Relaxed structures: CaGe2O5

In CaGe2O5, one Ca atom in 4 was replaced by Cu or Ba. All runs used one cell of 32 atoms, in which the atoms and the lattice relaxed.

CaGe2O5 (C2/c), relaxed in PBEsol (Quantum ESPRESSO):
{"group": "C2/c", "cell": {"a": 6.559, "b": 8.797, "c": 6.895, "beta": 113.27}, "sites": [["Ca", "4e", 0, 0.3296, 0.75], ["Ge", "4a", 0, 0, 0], ["Ge", "4e", 0, 0.3151, 0.25], ["O", "4e", 0, 0.0712, 0.75], ["O", "8f", 0.1075, 0.2024, 0.1015], ["O", "8f", 0.1923, 0.4411, 0.429]]}

Cu substituting for Ca in CaGe2O5 (C2/c), 1 in 4, spin-polarized, relaxed in PBEsol (Quantum ESPRESSO):
32
Lattice="-6.4412 -0.1324 0.0603 0.4092 -4.4806 6.4338 0.5863 4.2483 6.2598" pbc="T T T"
O -0.606 -0.673 1.604
O -3.114 -0.506 2.641
O -1.586 1.722 2.687
Ge -1.338 -0.128 3.213
O -4.223 2.364 3.685
O -1.009 -1.957 3.8
O -5.934 -0.052 3.976
Cu -5.496 -1.901 4.625
Ge -2.167 -2.849 4.803
O -2.074 0.469 4.792
Ge -5.215 1.375 4.753
Ca -2.155 2.723 4.889
O -3.416 -1.822 5.545
O 0.073 2.614 5.471
O -1.437 -3.802 6.122
O -4.469 0.664 6.169
Ge -2.771 -0.177 6.373
Ge 0.411 -4.423 6.451
O -4.028 3.538 6.629
O -1.01 -0.868 6.749
O -2.16 1.52 7.092
O -5.477 -2.956 7.312
Ca 0.036 1.32 7.654
Ca -3.253 -3.092 7.839
Ge -3.332 2.529 7.92
Ge -0.201 -1.775 8.02
O -3.39 -0.864 7.957
O -4.397 1.557 8.925
O 0.556 -0.506 8.974
Ge -4.096 -0.267 9.533
O -2.319 0.133 10.093
O -4.81 0.435 11.153

Ba substituting for Ca in CaGe2O5 (C2/c), 1 in 4, relaxed in PBEsol (Quantum ESPRESSO):
32
Lattice="-6.6436 0 -0.007 0.5796 -4.4566 6.3716 0.5796 4.4566 6.3716" pbc="T T T"
O -0.685 -0.633 1.61
O -3.266 -0.519 2.683
Ge -1.445 0.008 3.145
O -6.247 0.758 3.58
O -1.081 -1.829 3.716
Ge -2.057 -2.845 4.776
Ba -5.378 -1.42 4.773
O -2.057 0.597 4.776
Ge -5.378 1.742 4.773
Ca -2.057 2.908 4.776
O -3.032 -1.829 5.836
O 0.125 2.666 5.752
O -1.232 -3.966 5.862
O -4.51 0.758 5.965
Ge -2.668 0.008 6.407
Ge 0.569 4.428 6.379
O -4.228 3.896 6.827
O -0.848 -0.519 6.87
O -2.238 1.793 7.041
O -5.659 -2.729 7.086
O -3.428 -0.633 7.942
Ca -0.051 1.514 7.944
Ge -3.419 2.772 7.92
Ca -3.482 -2.943 7.979
Ge -0.115 -1.685 8.004
O -4.519 1.728 8.831
O -1.295 -2.663 8.883
O 0.694 -0.561 9.096
Ge -4.103 -0.029 9.545
O -2.301 0.49 10.062
O -3.659 -1.79 10.172
O -4.799 0.526 11.144
